Relaxed structures: MgGaAs

Films of MgGaAs were cut with (001) or (100) faces. Each has the bulk's composition, and bare surfaces. Indices refer to the conventional cell of the ordered crystal (C2). The in-plane lattice was held at the bulk's, and all atoms relaxed.

MgGaAs (C2), relaxed in r2SCAN:
{"group": "C2", "cell": {"a": 7.862, "b": 4.545, "c": 7.938, "beta": 108.53}, "sites": [["As", "4c", 0.0866, 0.0029, 0.7851], ["Ga", "4c", 0.1925, 0.0632, 0.5132], ["Mg", "4c", 0.2325, 0.0048, 0.1501]]}

The (001) surface of MgGaAs (C2), 15.0 Å film, relaxed in r2SCAN:
12
Lattice="4.54 -0.0208 0 -2.247 3.945 0 0 0 25.7265" pbc="T T F"
Mg -0.962 3.316 6.82
As 3.493 0.713 6.883
Ga 2.186 1.485 8.983
Ga 0.124 0.058 9.224
As 3.405 0.763 11.28
Mg 1.105 2.107 11.695
Mg 3.718 0.58 14.032
As 1.419 1.924 14.447
Ga 0.168 2.665 16.503
Ga 2.646 1.216 16.743
As 1.332 1.976 18.843
Mg -1.001 3.339 18.906

The (001) surface of MgGaAs (C2), 15.0 Å film, relaxed in PBEsol:
12
Lattice="4.5205 0.0001 0 -2.2192 3.9382 0 0 0 25.7265" pbc="T T F"
As 3.484 0.73 6.91
Mg -0.928 3.308 6.859
Ga 2.152 1.51 8.987
Ga 0.104 0.065 9.255
As 3.349 0.809 11.295
Mg 1.055 2.149 11.687
Mg 3.762 0.567 14.039
As 1.469 1.907 14.431
Ga 0.195 2.654 16.471
Ga 2.667 1.209 16.739
As 1.334 1.987 18.816
Mg -0.994 3.346 18.868

The (100) surface of MgGaAs (C2), 11.1 Å film, relaxed in r2SCAN:
18
Lattice="7.9378 0 0 0 4.545 0 0 0 22.8557" pbc="T T F"
As 1.859 0.096 6.376
Ga 4.039 0.199 7.424
Mg 1.927 2.376 7.646
Mg 7.719 0.079 7.929
Ga 4.937 2.464 8
As 7.261 2.349 8.999
As 3.17 2.219 10.128
Ga 5.568 2.586 10.992
Mg 0.643 2.235 11.365
Mg 3.09 4.507 11.491
Ga 6.104 0.314 11.864
As 0.564 4.492 12.728
As 4.41 0.076 13.857
Ga 6.734 0.192 14.856
Mg 3.952 2.351 14.927
Mg 1.807 0.103 15.21
Ga 7.632 2.471 15.432
As 1.875 2.368 16.48
